Relaxed structures: MgLa2CoAg

In MgLa2CoAg, every Ag atom was replaced by Cu, Cd or Au. Each began in the structure of MgLa2CoAg, and the atoms and the lattice relaxed within its symmetry.

MgLa2CoAg (P4/mmm), unstable to distortion according to a learned potential, relaxed in PBEsol (VASP):
{"group": "P4/mmm", "cell": {"a": 5.091, "c": 4.945}, "sites": [["Ag", "1c", 0.5, 0.5, 0], ["Co", "1b", 0, 0, 0.5], ["La", "2e", 0, 0.5, 0.5], ["Mg", "1a", 0, 0, 0]]}

MgLa2CoAg (P4/mmm), unstable to distortion according to a learned potential, relaxed in mBEEF (VASP):
{"group": "P4/mmm", "cell": {"a": 5.129, "c": 4.984}, "sites": [["Ag", "1c", 0.5, 0.5, 0], ["Co", "1b", 0, 0, 0.5], ["La", "2e", 0, 0.5, 0.5], ["Mg", "1a", 0, 0, 0]]}

MgLa2CoAg (P4/mmm), unstable to distortion according to a learned potential, relaxed in AM05 (SIESTA):
{"group": "P4/mmm", "cell": {"a": 5.074, "c": 4.962}, "sites": [["Ag", "1c", 0.5, 0.5, 0], ["Co", "1b", 0, 0, 0.5], ["La", "2e", 0, 0.5, 0.5], ["Mg", "1a", 0, 0, 0]]}

MgLa2CoCu (P4/mmm), unstable to distortion according to a learned potential, relaxed in PBEsol (VASP):
{"group": "P4/mmm", "cell": {"a": 5.071, "c": 4.881}, "sites": [["Co", "1b", 0, 0, 0.5], ["Cu", "1c", 0.5, 0.5, 0], ["La", "2e", 0, 0.5, 0.5], ["Mg", "1a", 0, 0, 0]]}

MgLa2CoCu (P4/mmm), unstable to distortion according to a learned potential, relaxed in mBEEF (VASP):
{"group": "P4/mmm", "cell": {"a": 5.101, "c": 4.908}, "sites": [["Co", "1b", 0, 0, 0.5], ["Cu", "1c", 0.5, 0.5, 0], ["La", "2e", 0, 0.5, 0.5], ["Mg", "1a", 0, 0, 0]]}

MgLa2CoCu (P4/mmm), unstable to distortion according to a learned potential, relaxed in AM05 (SIESTA):
{"group": "P4/mmm", "cell": {"a": 5.049, "c": 4.892}, "sites": [["Co", "1b", 0, 0, 0.5], ["Cu", "1c", 0.5, 0.5, 0], ["La", "2e", 0, 0.5, 0.5], ["Mg", "1a", 0, 0, 0]]}

MgLa2CoCd (P4/mmm), unstable to distortion according to a learned potential, relaxed in mBEEF (VASP):
{"group": "P4/mmm", "cell": {"a": 5.122, "c": 5.111}, "sites": [["Cd", "1c", 0.5, 0.5, 0], ["Co", "1b", 0, 0, 0.5], ["La", "2e", 0, 0.5, 0.5], ["Mg", "1a", 0, 0, 0]]}

MgLa2CoCd (P4/mmm), unstable to distortion according to a learned potential, relaxed in AM05 (SIESTA):
{"group": "P4/mmm", "cell": {"a": 5.087, "c": 5.06}, "sites": [["Cd", "1c", 0.5, 0.5, 0], ["Co", "1b", 0, 0, 0.5], ["La", "2e", 0, 0.5, 0.5], ["Mg", "1a", 0, 0, 0]]}

MgLa2CoAu (P4/mmm), unstable to distortion according to a learned potential, relaxed in PBEsol (VASP):
{"group": "P4/mmm", "cell": {"a": 5.064, "c": 4.863}, "sites": [["Au", "1c", 0.5, 0.5, 0], ["Co", "1b", 0, 0, 0.5], ["La", "2e", 0, 0.5, 0.5], ["Mg", "1a", 0, 0, 0]]}

MgLa2CoAu (P4/mmm), unstable to distortion according to a learned potential, relaxed in mBEEF (VASP):
{"group": "P4/mmm", "cell": {"a": 5.093, "c": 4.891}, "sites": [["Au", "1c", 0.5, 0.5, 0], ["Co", "1b", 0, 0, 0.5], ["La", "2e", 0, 0.5, 0.5], ["Mg", "1a", 0, 0, 0]]}

MgLa2CoAu (P4/mmm), unstable to distortion according to a learned potential, relaxed in AM05 (SIESTA):
{"group": "P4/mmm", "cell": {"a": 5.044, "c": 4.874}, "sites": [["Au", "1c", 0.5, 0.5, 0], ["Co", "1b", 0, 0, 0.5], ["La", "2e", 0, 0.5, 0.5], ["Mg", "1a", 0, 0, 0]]}

MgLa2CoCu (P4/mmm), held on the lattice of MgLa2CoAg, spin-polarized, relaxed in r2SCAN (VASP):
{"group": "P4/mmm", "cell": {"a": 5.165, "c": 4.987}, "sites": [["Co", "1b", 0, 0, 0.5], ["Cu", "1c", 0.5, 0.5, 0], ["La", "2e", 0, 0.5, 0.5], ["Mg", "1a", 0, 0, 0]]}

MgLa2CoCu (P4/mmm), held on the lattice of MgLa2CoAg, spin-polarized, relaxed in PBEsol (VASP):
{"group": "P4/mmm", "cell": {"a": 5.091, "c": 4.945}, "sites": [["Co", "1b", 0, 0, 0.5], ["Cu", "1c", 0.5, 0.5, 0], ["La", "2e", 0, 0.5, 0.5], ["Mg", "1a", 0, 0, 0]]}

MgLa2CoCu (P4/mmm), held on the lattice of MgLa2CoAg, spin-polarized, relaxed in mBEEF (VASP):
{"group": "P4/mmm", "cell": {"a": 5.129, "c": 4.984}, "sites": [["Co", "1b", 0, 0, 0.5], ["Cu", "1c", 0.5, 0.5, 0], ["La", "2e", 0, 0.5, 0.5], ["Mg", "1a", 0, 0, 0]]}

MgLa2CoCu (P4/mmm), held on the lattice of MgLa2CoAg, spin-polarized, relaxed in AM05 (SIESTA):
{"group": "P4/mmm", "cell": {"a": 5.074, "c": 4.962}, "sites": [["Co", "1b", 0, 0, 0.5], ["Cu", "1c", 0.5, 0.5, 0], ["La", "2e", 0, 0.5, 0.5], ["Mg", "1a", 0, 0, 0]]}
